Sn2NiF6 (Cmce)

The starting structure is that of Pb2PdF6 (Cmce), with Pd replaced by Ni, and Pb replaced by Sn.

VASP relaxed the atoms and the lattice in PBE+U, with PBE PAW potentials (F, Ni_pv, Sn_d), a 520 eV cutoff, Gaussian smearing of 0.05 eV, U = 6.2 eV on Ni d and 4×4×4 k-points along the computed cell's own vectors. r2SCAN was run once at that geometry, with no U, from the same starting spins. The spins are collinear and spin–orbit coupling is left out, so no moment has an orbital part. An atom's moment is the part within a sphere round it, so the atoms' moments needn't add up to the cell's. In a test, such moments on V to Ni lay typically 0.2 to 0.4 μB from measured ordered moments. In a test, a search of spin orders like the one below ended with antiparallel spins for three in four known antiferromagnets, and with parallel ones for seven in eight ferromagnets.

Computing times, on virtual CPUs of a shared Intel Xeon server
Method | k-points | Work | Runs | Total CPU time
PBE+U (VASP) | 4×4×4 | 1 cell of 18 atoms, relaxed | 3 | 17 h
r2SCAN (VASP) | 4×4×4 | 1 cell of 18 atoms, fixed geometry | 1 | 2.9 h
A total includes any relaxation, mostly from another method's geometry, and further runs for band edges, spin states, other properties or references, whose cells and meshes can differ.

A machine-learned potential finds that the relaxed structure, once disturbed, distorts and gains about 71 meV per atom or more. The PBE+U formation energy is against the pure elements, each relaxed by the same method but with no U on Ni. It includes the fitted corrections of Wang et al. (2021) that the Materials Project uses: −0.462 eV for each F and −2.541 eV for each Ni. In a test on known compounds, such values lay typically 0.05 eV per atom from measured enthalpies, and over 0.18 in one case of ten. It doesn't show whether the crystal is stable against other compounds.

The crystal is orthorhombic (Cmce). Its 18-atom cell in extended XYZ format, in Å:
18
Lattice="8.4635 -2.8752 0 8.4635 2.8752 0 0 0 5.7413" pbc="T T T"
F 4.232 1.358 4.306
F 12.695 -1.358 1.435
F 4.232 -1.358 1.435
F 12.695 1.358 4.306
F 9.801 -1.017 3.893
F 7.126 1.017 1.848
F 7.126 -1.858 1.022
F 7.126 1.858 4.719
F 9.801 1.858 4.719
F 9.801 -1.858 1.022
F 9.801 1.017 1.848
F 7.126 -1.017 3.893
Ni 8.464 0 2.871
Ni 0 0 0
Sn 14.195 0 2.871
Sn 2.732 0 2.871
Sn 11.195 0 0
Sn 5.732 0 0

Spin moments in μB, in the same order of atoms:
PBE+U: 0.00 0.00 0.00 0.00 0.03 0.03 0.03 0.03 0.03 0.03 0.03 0.03 1.84 1.84 0.00 0.00 0.00 0.00
r2SCAN: 0.00 0.00 0.00 0.00 0.04 0.04 0.04 0.04 0.04 0.04 0.04 0.04 1.76 1.76 0.00 0.00 0.00 0.00

Net spin moment of the 18-atom cell: PBE+U gives 4.00 μB, r2SCAN gives 4.00 μB
Formation energy: PBE+U gives −2.398 eV/atom
Volume: PBE+U gives 15.52 Å³ per atom

In PBE+U the state given has parallel spins, and a gap at the computed k-points. Its spins started with sizes of 3 μB on Ni. The crystal was first relaxed from a start with parallel spins, and one other pattern of signs was then tried at that geometry. The first state is the one given. The other had antiparallel spins that cancel, and lay 876 meV per atom of Ni above it. An order that wasn't tried may lie lower. The relaxation kept the symmetry of the atoms and their starting spins. Any distortions of under 0.02 Å were then averaged out.